Relaxed structures: PbTiO3

In PbTiO3 at 5 GPa, every Ti atom was replaced by Zr, Sn or Hf. Each began in the structure of PbTiO3, and the atoms and the lattice relaxed at 5 GPa within its symmetry.

PbZrO3 (Pm-3m), at 5 GPa, relaxed in PBEsol (doubtful):
{"group": "Pm-3m", "cell": {"a": 4.103}, "sites": [["O", "3c", 0, 0.5, 0.5], ["Pb", "1a", 0, 0, 0], ["Zr", "1b", 0.5, 0.5, 0.5]]}

PbSnO3 (Pm-3m), at 5 GPa, relaxed in PBEsol:
{"group": "Pm-3m", "cell": {"a": 4.034}, "sites": [["O", "3c", 0, 0.5, 0.5], ["Pb", "1a", 0, 0, 0], ["Sn", "1b", 0.5, 0.5, 0.5]]}

PbHfO3 (Pm-3m), at 5 GPa, relaxed in PBEsol:
{"group": "Pm-3m", "cell": {"a": 4.082}, "sites": [["Hf", "1b", 0.5, 0.5, 0.5], ["O", "3c", 0, 0.5, 0.5], ["Pb", "1a", 0, 0, 0]]}
